Relaxed structures: Ti2C

In Ti2C, every Ti atom was replaced by Sc, Zr or Ta. Each began in the structure of Ti2C, and the atoms and the lattice relaxed within its symmetry.

Ti2C (Fd-3m), relaxed in rMS-RPBEl (VASP):
{"group": "Fd-3m", "origin": 2, "cell": {"a": 8.642}, "sites": [["C", "16c", 0, 0, 0], ["Ti", "32e", 0.0057, 0.0057, 0.2443]]}

Sc2C (Fd-3m), relaxed in rMS-RPBEl (VASP):
{"group": "Fd-3m", "origin": 2, "cell": {"a": 9.543}, "sites": [["C", "16c", 0, 0, 0], ["Sc", "32e", 0.0082, 0.0082, 0.2418]]}

Sc2C (Fd-3m), relaxed in r2SCAN+SOC (our DFT code):
{"group": "Fd-3m", "origin": 2, "cell": {"a": 9.467}, "sites": [["C", "16c", 0, 0, 0], ["Sc", "32e", 0.0086, 0.0086, 0.2414]]}

Zr2C (Fd-3m), relaxed in rMS-RPBEl (VASP):
{"group": "Fd-3m", "origin": 2, "cell": {"a": 9.428}, "sites": [["C", "16c", 0, 0, 0], ["Zr", "32e", 0.0068, 0.0068, 0.2432]]}

Ta2C (Fd-3m), relaxed in r2SCAN (our DFT code):
{"group": "Fd-3m", "origin": 2, "cell": {"a": 8.73}, "sites": [["C", "16c", 0, 0, 0], ["Ta", "32e", 0.0004, 0.0004, 0.2496]]}

Ta2C (Fd-3m), relaxed in rMS-RPBEl (VASP):
{"group": "Fd-3m", "origin": 2, "cell": {"a": 8.721}, "sites": [["C", "16c", 0, 0, 0], ["Ta", "32e", 0.0004, 0.0004, 0.2496]]}

Ta2C (Fd-3m), relaxed in r2SCAN+SOC (our DFT code):
{"group": "Fd-3m", "origin": 2, "cell": {"a": 8.728}, "sites": [["C", "16c", 0, 0, 0], ["Ta", "32e", 0.0005, 0.0005, 0.2495]]}

Zr2C (Fd-3m), held on the lattice of Ti2C, relaxed in r2SCAN (our DFT code):
{"group": "Fd-3m", "origin": 2, "cell": {"a": 8.621}, "sites": [["C", "16c", 0, 0, 0], ["Zr", "32e", 0.0016, 0.0016, 0.7484]]}

Zr2C (Fd-3m), held on the lattice of Ti2C, relaxed in PBEsol (our DFT code):
{"group": "Fd-3m", "origin": 2, "cell": {"a": 8.549}, "sites": [["C", "16c", 0, 0, 0], ["Zr", "32e", 0.0019, 0.0019, 0.7481]]}

Zr2C (Fd-3m), held on the lattice of Ti2C, relaxed in rMS-RPBEl (VASP):
{"group": "Fd-3m", "origin": 2, "cell": {"a": 8.643}, "sites": [["C", "16c", 0, 0, 0], ["Zr", "32e", 0.0012, 0.0012, 0.7488]]}

Zr2C (Fd-3m), held on the lattice of Ti2C, relaxed in r2SCAN+SOC (our DFT code):
{"group": "Fd-3m", "origin": 2, "cell": {"a": 8.621}, "sites": [["C", "16c", 0, 0, 0], ["Zr", "32e", 0.0016, 0.0016, 0.7484]]}
